Relaxed structures: CaMgTaN3

Films of CaMgTaN3 were cut with (001) or (100) faces. Each has the bulk's composition, and bare surfaces. Indices refer to the conventional cell of the ordered crystal (P21/m). The in-plane lattice was held at the bulk's, and all atoms relaxed.

CaMgTaN3 (P21/m), relaxed in PBEsol (VASP):
{"group": "P2_1/m", "cell": {"a": 5.763, "b": 3.135, "c": 7.735, "beta": 90.3}, "sites": [["Ca", "2e", 0.0852, 0.75, 0.3291], ["Mg", "2e", 0.2579, 0.25, 0.9991], ["N", "2e", 0.1279, 0.75, 0.8314], ["N", "2e", 0.2882, 0.25, 0.5184], ["N", "2e", 0.4295, 0.75, 0.1761], ["Ta", "2e", 0.4048, 0.75, 0.6838]]}

The (001) surface of CaMgTaN3 (P21/m), 7.7 Å film, relaxed in HSE06 (VASP):
12
Lattice="5.8621 0 0 0 3.128 0 0 0 20.4501" pbc="T T F"
N 1.745 0.782 6.74
Ca 5.426 0.782 7.54
Ta 2.221 2.346 7.851
N 3.451 0.782 8.845
N 0.617 2.346 8.926
Mg 4.39 2.346 10.102
Mg 1.388 0.782 10.348
N 5.161 0.782 11.524
N 2.327 2.346 11.605
Ta 3.557 0.782 12.599
Ca 0.352 2.346 12.91
N 4.033 2.346 13.71

The (001) surface of CaMgTaN3 (P21/m), 7.7 Å film, relaxed in PBEsol (VASP):
12
Lattice="5.7635 0 0 0 3.1349 0 0 0 20.4501" pbc="T T F"
N 1.692 0.784 6.736
Ca 5.279 0.784 7.523
Ta 2.159 2.351 7.857
N 3.356 0.784 8.876
N 0.541 2.351 8.917
Mg 4.316 2.351 10.105
Mg 1.365 0.784 10.345
N 5.14 0.784 11.533
N 2.325 2.351 11.574
Ta 3.522 0.784 12.593
Ca 0.403 2.351 12.927
N 3.989 2.351 13.714

The (001) surface of CaMgTaN3 (P21/m), 7.7 Å film, relaxed in r2SCAN (VASP):
12
Lattice="5.8495 0 0 0 3.1377 0 0 0 20.4501" pbc="T T F"
N 1.743 0.784 6.73
Ca 5.395 0.784 7.518
Ta 2.212 2.353 7.852
N 3.437 0.784 8.86
N 0.597 2.353 8.926
Mg 4.388 2.353 10.098
Mg 1.377 0.784 10.352
N 5.169 0.784 11.525
N 2.328 2.353 11.59
Ta 3.554 0.784 12.598
Ca 0.371 2.353 12.932
N 4.023 2.353 13.72

The (100) surface of CaMgTaN3 (P21/m), 11.5 Å film, relaxed in HSE06 (VASP):
24
Lattice="3.128 0 0 0 7.7854 0 0 0 23.5458" pbc="T T F"
Ca 2.346 3.028 6.518
N 2.346 6.789 6.794
Mg 0.782 0.134 7.533
N 0.782 4.191 7.569
Ta 2.346 5.602 8.175
N 2.346 1.604 8.269
N 0.782 6.543 9.258
Ta 0.782 2.649 9.394
Mg 2.346 0.159 10.086
N 2.346 3.785 10.124
N 0.782 1.36 10.847
Ca 0.782 5.287 11.28
Ca 2.346 2.436 12.266
N 2.346 6.363 12.698
N 0.782 3.939 13.422
Mg 0.782 7.565 13.46
Ta 2.346 5.074 14.152
N 2.346 1.181 14.287
N 0.782 6.12 15.277
Ta 0.782 2.122 15.371
N 2.346 3.532 15.977
Mg 2.346 7.589 16.013
N 0.782 0.935 16.752
Ca 0.782 4.695 17.028

The (100) surface of CaMgTaN3 (P21/m), 11.5 Å film, relaxed in PBEsol (VASP):
24
Lattice="3.1349 0 0 0 7.7354 0 0 0 23.5458" pbc="T T F"
Ca 2.351 2.933 6.569
N 2.351 6.68 6.843
Mg 0.784 0.067 7.583
N 0.784 4.082 7.629
Ta 2.351 5.49 8.249
N 2.351 1.529 8.336
N 0.784 6.445 9.308
Ta 0.784 2.557 9.424
N 2.351 3.728 10.147
Mg 2.351 0.062 10.232
N 0.784 1.303 10.944
Ca 0.784 5.202 11.279
Ca 2.351 2.472 12.267
N 2.351 6.371 12.601
Mg 0.784 7.612 13.314
N 0.784 3.946 13.399
Ta 2.351 5.117 14.122
N 2.351 1.229 14.237
N 0.784 6.145 15.21
Ta 0.784 2.184 15.297
N 2.351 3.592 15.916
Mg 2.351 7.607 15.963
N 0.784 0.994 16.703
Ca 0.784 4.741 16.977

The (100) surface of CaMgTaN3 (P21/m), 11.5 Å film, relaxed in r2SCAN (VASP):
24
Lattice="3.1377 0 0 0 7.8038 0 0 0 23.5458" pbc="T T F"
Ca 2.353 3.011 6.52
N 2.353 6.802 6.797
Mg 0.784 0.121 7.541
N 0.784 4.187 7.576
Ta 2.353 5.602 8.178
N 2.353 1.582 8.288
N 0.784 6.554 9.264
Ta 0.784 2.626 9.406
Mg 2.353 0.129 10.129
N 2.353 3.777 10.135
N 0.784 1.34 10.878
Ca 0.784 5.284 11.27
Ca 2.353 2.458 12.276
N 2.353 6.402 12.667
N 0.784 3.965 13.411
Mg 0.784 7.613 13.417
Ta 2.353 5.116 14.139
N 2.353 1.188 14.282
N 0.784 6.16 15.258
Ta 0.784 2.14 15.367
N 2.353 3.555 15.97
Mg 2.353 7.621 16.005
N 0.784 0.94 16.749
Ca 0.784 4.731 17.026
